Relaxed structures: ZnGeO3

Shear strain was applied to ZnGeO3 between [1-100] and [0001]. The strain is the decrease of the right angle between them, in hundredths of a radian. Only the atoms relaxed in the strained cells.

ZnGeO3 (R-3), relaxed in HSE06 (VASP):
{"group": "R-3", "cell": {"a": 4.968, "c": 13.922}, "sites": [["Ge", "6c", 0, 0, 0.3435], ["O", "18f", 0.0147, 0.3773, 0.9244], ["Zn", "6c", 0, 0, 0.1327]]}

ZnGeO3 (R-3), +1.5% shear strain between [1-100] and [0001], relaxed in HSE06 (VASP):
{"group": "P-1", "cell": {"a": 4.968, "b": 4.968, "c": 5.418, "alpha": 116.57, "beta": 90.0, "gamma": 120.0}, "sites": [["Ge", "2i", 0.3435, 0.6872, 0.0303], ["O", "2i", 0.0603, 0.5132, 0.228], ["O", "2i", 0.288, 0.229, 0.7734], ["O", "2i", 0.4502, 0.1621, 0.2256], ["Zn", "2i", 0.1309, 0.2618, 0.3977]]}

ZnGeO3 (R-3), +1.5% shear strain between [1-100] and [0001], relaxed in PBEsol (VASP):
{"group": "P-1", "cell": {"a": 4.987, "b": 4.987, "c": 5.403, "alpha": 116.77, "beta": 90.0, "gamma": 120.0}, "sites": [["Ge", "2i", 0.3441, 0.6883, 0.032], ["O", "2i", 0.0603, 0.5143, 0.232], ["O", "2i", 0.2851, 0.2262, 0.7698], ["O", "2i", 0.4513, 0.1659, 0.2295], ["Zn", "2i", 0.1306, 0.2611, 0.3967]]}

ZnGeO3 (R-3), +1.5% shear strain between [1-100] and [0001], relaxed in r2SCAN (VASP):
{"group": "P-1", "cell": {"a": 4.976, "b": 4.976, "c": 5.405, "alpha": 116.69, "beta": 90.0, "gamma": 120.0}, "sites": [["Ge", "2i", 0.3438, 0.6878, 0.0313], ["O", "2i", 0.0604, 0.5135, 0.2303], ["O", "2i", 0.2861, 0.2269, 0.7713], ["O", "2i", 0.4504, 0.1642, 0.2279], ["Zn", "2i", 0.1308, 0.2618, 0.3979]]}

ZnGeO3 (R-3), +3% shear strain between [1-100] and [0001], relaxed in HSE06 (VASP):
{"group": "P-1", "cell": {"a": 4.968, "b": 4.968, "c": 5.382, "alpha": 116.05, "beta": 90.0, "gamma": 120.0}, "sites": [["Ge", "2i", 0.3436, 0.6873, 0.0301], ["O", "2i", 0.0596, 0.5125, 0.2292], ["O", "2i", 0.2889, 0.2318, 0.7736], ["O", "2i", 0.4474, 0.1582, 0.2244], ["Zn", "2i", 0.129, 0.2581, 0.397]]}

ZnGeO3 (R-3), +3% shear strain between [1-100] and [0001], relaxed in PBEsol (VASP):
{"group": "P-1", "cell": {"a": 4.987, "b": 4.987, "c": 5.366, "alpha": 116.25, "beta": 90.0, "gamma": 120.0}, "sites": [["Ge", "2i", 0.3441, 0.6884, 0.0318], ["O", "2i", 0.0597, 0.5138, 0.2333], ["O", "2i", 0.2859, 0.2289, 0.7702], ["O", "2i", 0.4487, 0.1621, 0.2284], ["Zn", "2i", 0.1288, 0.2576, 0.396]]}

ZnGeO3 (R-3), +3% shear strain between [1-100] and [0001], relaxed in r2SCAN (VASP):
{"group": "P-1", "cell": {"a": 4.976, "b": 4.977, "c": 5.369, "alpha": 116.18, "beta": 90.0, "gamma": 120.0}, "sites": [["Ge", "2i", 0.3439, 0.688, 0.0311], ["O", "2i", 0.0598, 0.5129, 0.2315], ["O", "2i", 0.2868, 0.2296, 0.7716], ["O", "2i", 0.4478, 0.1604, 0.2268], ["Zn", "2i", 0.1292, 0.2588, 0.3977]]}

ZnGeO3 (R-3), +4.5% shear strain between [1-100] and [0001], relaxed in HSE06 (VASP):
{"group": "P-1", "cell": {"a": 4.968, "b": 4.968, "c": 5.346, "alpha": 115.53, "beta": 90.0, "gamma": 119.99}, "sites": [["Ge", "2i", 0.3435, 0.6873, 0.0298], ["O", "2i", 0.0591, 0.5118, 0.2304], ["O", "2i", 0.2898, 0.2345, 0.7738], ["O", "2i", 0.4447, 0.1542, 0.2233], ["Zn", "2i", 0.127, 0.2544, 0.3961]]}

ZnGeO3 (R-3), +4.5% shear strain between [1-100] and [0001], relaxed in PBEsol (VASP):
{"group": "P-1", "cell": {"a": 4.987, "b": 4.988, "c": 5.33, "alpha": 115.74, "beta": 90.0, "gamma": 119.99}, "sites": [["Ge", "2i", 0.344, 0.6884, 0.0314], ["O", "2i", 0.0592, 0.5133, 0.2346], ["O", "2i", 0.2868, 0.2317, 0.7707], ["O", "2i", 0.446, 0.1581, 0.2273], ["Zn", "2i", 0.1268, 0.2538, 0.395]]}

ZnGeO3 (R-3), +4.5% shear strain between [1-100] and [0001], relaxed in r2SCAN (VASP):
{"group": "P-1", "cell": {"a": 4.976, "b": 4.977, "c": 5.332, "alpha": 115.66, "beta": 90.0, "gamma": 119.99}, "sites": [["Ge", "2i", 0.3439, 0.6881, 0.031], ["O", "2i", 0.0592, 0.5122, 0.2327], ["O", "2i", 0.2876, 0.2322, 0.772], ["O", "2i", 0.4451, 0.1566, 0.2258], ["Zn", "2i", 0.1275, 0.2555, 0.3973]]}
